Computed properties of WTeO6 (P4/mbm)

WTeO6 was modelled from WMoO6 (P4212; itself made from WO3 by substitution) by replacing Mo by Te.

The geometry is from PBEsol (VASP, 520 eV cutoff) under symmetry constraints. Single-point runs followed with the hybrid HSE06@PBE (GPAW). Values from the machine-learned potential PET-MAD-S 1.6 follow a separate relaxation.

Computing times, on virtual CPUs of a shared server
Method | k-points | One run
PBEsol (VASP) | 6×6×4 | not given
r2SCAN (VASP) | 6×6×4 | not given
HSE06@PBE (GPAW) | 3×3×2 | 3.6 min on 4 CPUs
PET-MAD-S 1.6 | n/a | under 1 s on 1 CPU
One run is the wall time to compute the 16-atom cell from scratch, at fixed geometry with those k-points, plus any analysis of its bands, orbitals and charges, which differs between methods.

A machine-learned potential finds that this structure, once disturbed, distorts and gains at least 25 meV per atom. Spin-orbit coupling is left out of the properties listed below, though the crystal holds Te and W.

The crystal is tetragonal (P4/mbm). Its primitive cell in extended XYZ format, in Å:
16
Lattice="5.2581 0 0 0 5.2581 0 0 0 7.6008" pbc="T T T"
O 1.585 1.585 3.8
O 4.308 4.308 0
O 1.679 3.579 0
O 0.95 0.95 0
O 4.214 1.044 3.8
O 3.673 3.673 3.8
O 1.044 4.214 3.8
O 3.579 1.679 0
O 0 2.629 5.696
O 2.629 0 1.905
O 0 2.629 1.905
O 2.629 0 5.696
Te 0 2.629 0
Te 2.629 0 7.601
W 0 2.629 3.8
W 2.629 0 3.8

Te has 6 O at 1.90 to 1.93 Å; W has 6 O at 1.90 Å.

At 0 K, PET-MAD-S 1.6 finds it unstable, with imaginary vibration at the zone centre (down to 197i cm⁻¹).

Band gap (eV): PBEsol gives 0.68, HSE06@PBE gives 1.97
Formation energy (eV/atom): PBEsol gives −1.533
Volume per atom (Å³): PBEsol gives 13.13, PET-MAD-S 1.6 gives 13.01
Harmonic-mean electron mass (m_e): PBEsol gives 0.442

In PBEsol the gap is nearly direct; the valence edge is mainly O p; the conduction edge is mainly O p and Te s.